Relaxed structures: TaN

The outermost plane of Ta on both faces of a (10-10) film of TaN was replaced by V, Nb or W. The film has 10 atoms in its cell. They relaxed, at the in-plane lattice that an earlier step gave it.

A (10-10) film of TaN, about 8 Å thick, relaxed in PBE (VASP):
10
Lattice="5.2234 0 0 0 2.9224 0 0 0 19.0397" pbc="T T F"
Ta 2.502 1.461 6.698
N 1.037 0 6.79
N 3.683 0 7.665
Ta 0.005 1.461 8.024
N 0.605 0 9.52
Ta 2.661 0 9.52
Ta 0.005 1.461 11.015
N 3.683 0 11.375
N 1.037 0 12.25
Ta 2.502 1.461 12.341

A (10-10) film of TaN, about 8 Å thick, with V for the outermost Ta, spin-polarized, relaxed in PBE (VASP):
10
Lattice="5.2234 0 0 0 2.9224 0 0 0 18.6289" pbc="T T F"
N 1.129 0 6.664
V 2.462 1.461 6.698
N 3.673 0 7.484
Ta 5.214 1.461 7.803
N 0.56 0 9.314
Ta 2.649 0 9.314
Ta 5.214 1.461 10.826
N 3.673 0 11.145
V 2.462 1.461 11.931
N 1.129 0 11.965

A (10-10) film of TaN, about 8 Å thick, with Nb for the outermost Ta, relaxed in PBE (VASP):
10
Lattice="5.2234 0 0 0 2.9224 0 0 0 18.6289" pbc="T T F"
Nb 2.502 1.461 6.489
N 1.031 0 6.595
N 3.686 0 7.479
Ta 0.005 1.461 7.819
N 0.607 0 9.314
Ta 2.665 0 9.314
Ta 0.005 1.461 10.81
N 3.686 0 11.15
N 1.031 0 12.034
Nb 2.502 1.461 12.14

A (10-10) film of TaN, about 8 Å thick, with W for the outermost Ta, relaxed in PBE (VASP):
10
Lattice="5.2234 0 0 0 2.9224 0 0 0 18.6289" pbc="T T F"
N 1.047 0 6.525
W 2.479 1.461 6.631
N 3.687 0 7.512
Ta 0.011 1.461 7.784
N 0.599 0 9.314
Ta 2.675 0 9.314
Ta 0.011 1.461 10.845
N 3.687 0 11.117
W 2.479 1.461 11.998
N 1.047 0 12.104
